Relaxed structures: GeSi5

In GeSi5 at 2 GPa, every Ge atom was replaced by C or Sn. Each began in the structure of GeSi5, and the atoms and the lattice relaxed at 2 GPa within its symmetry.

CSi5 (Imm2), at 2 GPa, relaxed in PBEsol (GPAW):
{"group": "Imm2", "cell": {"a": 3.517, "b": 10.77, "c": 5.067}, "sites": [["C", "2a", 0, 0, 0.4998], ["Si", "2b", 0, 0.5, 0.8072], ["Si", "4d", 0, 0.1439, 0.7163], ["Si", "4d", 0, 0.3365, 0.5052]]}

SnSi5 (Imm2), at 2 GPa, relaxed in PBEsol (GPAW):
{"group": "Imm2", "cell": {"a": 3.932, "b": 11.801, "c": 5.585}, "sites": [["Si", "2b", 0, 0.5, 0.7162], ["Si", "4d", 0, 0.1782, 0.7663], ["Si", "4d", 0, 0.3309, 0.4998], ["Sn", "2a", 0, 0, 0.5016]]}
